Relaxed structures: Sc3PbC

In Sc3PbC, every Sc atom was replaced by Y or Lu. Each began in the structure of Sc3PbC, and the atoms and the lattice relaxed within its symmetry.

Sc3PbC (Pm-3m), relaxed in rev-vdW-DF2 (CP2K):
{"group": "Pm-3m", "cell": {"a": 4.544}, "sites": [["C", "1b", 0.5, 0.5, 0.5], ["Pb", "1a", 0, 0, 0], ["Sc", "3c", 0, 0.5, 0.5]]}

Y3PbC (Pm-3m), relaxed in rev-vdW-DF2 (CP2K):
{"group": "Pm-3m", "cell": {"a": 4.902}, "sites": [["C", "1b", 0.5, 0.5, 0.5], ["Pb", "1a", 0, 0, 0], ["Y", "3c", 0, 0.5, 0.5]]}

Lu3PbC (Pm-3m), relaxed in PBEsol (VASP):
{"group": "Pm-3m", "cell": {"a": 4.718}, "sites": [["C", "1b", 0.5, 0.5, 0.5], ["Lu", "3c", 0, 0.5, 0.5], ["Pb", "1a", 0, 0, 0]]}

Lu3PbC (Pm-3m), relaxed in rev-vdW-DF2 (CP2K):
{"group": "Pm-3m", "cell": {"a": 4.746}, "sites": [["C", "1b", 0.5, 0.5, 0.5], ["Lu", "3c", 0, 0.5, 0.5], ["Pb", "1a", 0, 0, 0]]}

Lu3PbC (Pm-3m), held on the lattice of Sc3PbC, relaxed in PBEsol (VASP):
{"group": "Pm-3m", "cell": {"a": 4.509}, "sites": [["C", "1b", 0.5, 0.5, 0.5], ["Lu", "3c", 0, 0.5, 0.5], ["Pb", "1a", 0, 0, 0]]}

Lu3PbC (Pm-3m), held on the lattice of Sc3PbC, relaxed in LDA (GPAW):
{"group": "Pm-3m", "cell": {"a": 4.456}, "sites": [["C", "1b", 0.5, 0.5, 0.5], ["Lu", "3c", 0, 0.5, 0.5], ["Pb", "1a", 0, 0, 0]]}

Lu3PbC (Pm-3m), held on the lattice of Sc3PbC, relaxed in rev-vdW-DF2 (CP2K):
{"group": "Pm-3m", "cell": {"a": 4.544}, "sites": [["C", "1b", 0.5, 0.5, 0.5], ["Lu", "3c", 0, 0.5, 0.5], ["Pb", "1a", 0, 0, 0]]}
